Computed properties of BaSrCu2Ge6 (Amm2)

This crystal was derived from SrPdGe3 (I4mm) by replacing Pd by Cu, then replacing 50% of the Sr by Ba in an ordered pattern.

Structure relaxed by r2SCAN in a DFT program. Relaxed separately: the hybrid HSE06, PBEsol and the machine-learned potential MACE-MPA-0.

Computing times, on virtual CPUs of a shared AMD EPYC server
Method | k-points | One run
r2SCAN | 6×6×5 | 2.3 min on 1 CPU
PBEsol | 6×6×5 | 96 s on 1 CPU
r2SCAN (second run) | 6×6×5 | 74 s on 1 CPU
HSE06 | 6×6×5 | 2.1 min on 8 CPUs
MACE-MPA-0 | n/a | under 1 s on 1 CPU
One run is the wall time to compute the 10-atom cell from scratch, at fixed geometry with those k-points, plus any analysis of its bands, orbitals and charges, which differs between methods.

HSE06 tends to make a metal's bands too wide and its moments too large, so a GGA is often nearer to measurement. The density of states is a broadened average over interpolated bands, and can be 20% or more from the value at the Fermi level itself.

The crystal is orthorhombic (Amm2). Its primitive cell in fractional coordinates:
a, b, c = 5.979, 5.979, 6.365 Å; α, β, γ = 90°, 90°, 64.75°
Ge 0.3965 0.3965 0
Ge 0.8988 0.8988 0.5
Ge 0.5057 0.0026 0.7465
Ge 0.0026 0.5057 0.2535
Ge 0.0026 0.5057 0.7465
Ge 0.5057 0.0026 0.2535
Ba 0.0045 0.0045 0
Sr 0.5023 0.5023 0.5
Cu 0.1461 0.1461 0.5
Cu 0.6449 0.6449 0

Property | r2SCAN | HSE06 | PBEsol | MACE-MPA-0
Formation energy (eV/atom) | −0.353 | −0.333 | −0.404 | −0.328
Volume per atom (Å³) | 20.58 | 20.72 | 20.00 | 21.43
Bulk modulus (GPa) | 69 | 65 | 71 | 54
Density of states within 0.4 eV of E_F (states/eV per atom) | 0.23 | 0.19 | 0.25 | n/a
Shear modulus (GPa) | 38 | n/a | 39 | 20
Debye temperature from elasticity (K) | 295 | n/a | 298 | 220

It has no band gap in r2SCAN. It has none in HSE06 either.

At 0 K, PBEsol finds no imaginary vibration at the zone centre.